Relaxed structures: Sc4Rh2CuZn

One point defect at a time was put into Sc4Rh2CuZn: Sc vacancy (8-fold site); Zn vacancy. The perfect cell has 32 atoms. Its lattice was held, and the atoms relaxed.

Sc4Rh2CuZn (R-3m), relaxed in PBEsol:
{"group": "R-3m", "cell": {"a": 4.555, "c": 22.311}, "sites": [["Cu", "3a", 0, 0, 0], ["Rh", "6c", 0, 0, 0.2496], ["Sc", "6c", 0, 0, 0.1232], ["Sc", "6c", 0, 0, 0.3733], ["Zn", "3b", 0, 0, 0.5]]}

Sc4Rh2CuZn (R-3m), relaxed in r2SCAN+D3(BJ):
{"group": "R-3m", "cell": {"a": 4.562, "c": 22.349}, "sites": [["Cu", "3a", 0, 0, 0], ["Rh", "6c", 0, 0, 0.2495], ["Sc", "6c", 0, 0, 0.1232], ["Sc", "6c", 0, 0, 0.3734], ["Zn", "3b", 0, 0, 0.5]]}

A neutral Sc vacancy (8-fold site) in Sc4Rh2CuZn (R-3m), 32-atom cell, relaxed in r2SCAN:
{"group": "R3m", "cell": {"a": 9.183, "c": 22.495}, "sites": [["Cu", "3a", 0, 0, 0.9997], ["Cu", "9b", 0.0051, 0.5026, 0.0037], ["Rh", "3a", 0, 0, 0.2513], ["Rh", "3a", 0, 0, 0.7482], ["Rh", "9b", 0.0003, 0.5002, 0.2541], ["Rh", "9b", 0.1687, 0.3373, 0.085], ["Sc", "3a", 0, 0, 0.3752], ["Sc", "3a", 0, 0, 0.6283], ["Sc", "3a", 0, 0, 0.8769], ["Sc", "9b", 0.1679, 0.3358, 0.9577], ["Sc", "9b", 0.1687, 0.3374, 0.7078], ["Sc", "9b", 0.1719, 0.3438, 0.4606], ["Sc", "9b", 0.1722, 0.3445, 0.213], ["Zn", "3a", 0, 0, 0.4975], ["Zn", "9b", 0.1965, 0.0983, 0.1513]]}

A neutral Sc vacancy (8-fold site) in Sc4Rh2CuZn (R-3m), 32-atom cell, relaxed in PBEsol (doubtful: a reported test of magnetic order or of stability may not show what is said of it):
{"group": "R3m", "cell": {"a": 9.11, "c": 22.311}, "sites": [["Cu", "3a", 0, 0, 0.995], ["Cu", "9b", 0.1693, 0.3387, 0.3297], ["Rh", "3a", 0, 0, 0.2521], ["Rh", "3a", 0, 0, 0.7488], ["Rh", "9b", 0.0044, 0.5022, 0.2488], ["Rh", "9b", 0.1671, 0.3343, 0.0794], ["Sc", "3a", 0, 0, 0.122], ["Sc", "3a", 0, 0, 0.3723], ["Sc", "3a", 0, 0, 0.6251], ["Sc", "9b", 0.0014, 0.5007, 0.6259], ["Sc", "9b", 0.0017, 0.5008, 0.3755], ["Sc", "9b", 0.0107, 0.5054, 0.1205], ["Sc", "9b", 0.0111, 0.5055, 0.8726], ["Zn", "3a", 0, 0, 0.5034], ["Zn", "9b", 0.0988, 0.1976, 0.8492]]}

A neutral Sc vacancy (8-fold site) in Sc4Rh2CuZn (R-3m), 32-atom cell, relaxed in r2SCAN+D3(BJ):
{"group": "R3m", "cell": {"a": 9.124, "c": 22.349}, "sites": [["Cu", "3a", 0, 0, 0.9978], ["Cu", "9b", 0.1694, 0.3388, 0.3297], ["Rh", "3a", 0, 0, 0.2518], ["Rh", "3a", 0, 0, 0.7487], ["Rh", "9b", 0.0036, 0.5018, 0.2486], ["Rh", "9b", 0.1669, 0.3338, 0.0795], ["Sc", "3a", 0, 0, 0.1228], ["Sc", "3a", 0, 0, 0.372], ["Sc", "3a", 0, 0, 0.6248], ["Sc", "9b", 0.0019, 0.5009, 0.3757], ["Sc", "9b", 0.0029, 0.5015, 0.6256], ["Sc", "9b", 0.0109, 0.5055, 0.1205], ["Sc", "9b", 0.0111, 0.5055, 0.8725], ["Zn", "3a", 0, 0, 0.5028], ["Zn", "9b", 0.0988, 0.1975, 0.8488]]}

A neutral Zn vacancy in Sc4Rh2CuZn (R-3m), 32-atom cell, relaxed in r2SCAN:
{"group": "R-3m", "cell": {"a": 9.183, "c": 22.495}, "sites": [["Cu", "3a", 0, 0, 0], ["Cu", "9e", 0, 0.5, 0], ["Rh", "6c", 0, 0, 0.2495], ["Rh", "18h", 0.0044, 0.5022, 0.7493], ["Sc", "6c", 0, 0, 0.1243], ["Sc", "6c", 0, 0, 0.3755], ["Sc", "18h", 0.0027, 0.5013, 0.3738], ["Sc", "18h", 0.0093, 0.5047, 0.1244], ["Zn", "9d", 0, 0.5, 0.5]]}

A neutral Zn vacancy in Sc4Rh2CuZn (R-3m), 32-atom cell, relaxed in PBEsol:
{"group": "R-3m", "cell": {"a": 9.11, "c": 22.311}, "sites": [["Cu", "3a", 0, 0, 0], ["Cu", "9e", 0, 0.5, 0], ["Rh", "6c", 0, 0, 0.2495], ["Rh", "18h", 0.0048, 0.5024, 0.7493], ["Sc", "6c", 0, 0, 0.1243], ["Sc", "6c", 0, 0, 0.3755], ["Sc", "18h", 0.0028, 0.5014, 0.3738], ["Sc", "18h", 0.0096, 0.5048, 0.1244], ["Zn", "9d", 0, 0.5, 0.5]]}

A neutral Zn vacancy in Sc4Rh2CuZn (R-3m), 32-atom cell, relaxed in r2SCAN+D3(BJ):
{"group": "R-3m", "cell": {"a": 9.124, "c": 22.349}, "sites": [["Cu", "3b", 0, 0, 0.5], ["Cu", "9d", 0, 0.5, 0.5], ["Rh", "6c", 0, 0, 0.2506], ["Rh", "18h", 0.0045, 0.5022, 0.2494], ["Sc", "6c", 0, 0, 0.1243], ["Sc", "6c", 0, 0, 0.3756], ["Sc", "18h", 0.0028, 0.5014, 0.8739], ["Sc", "18h", 0.0099, 0.5049, 0.6245], ["Zn", "9e", 0, 0.5, 0]]}
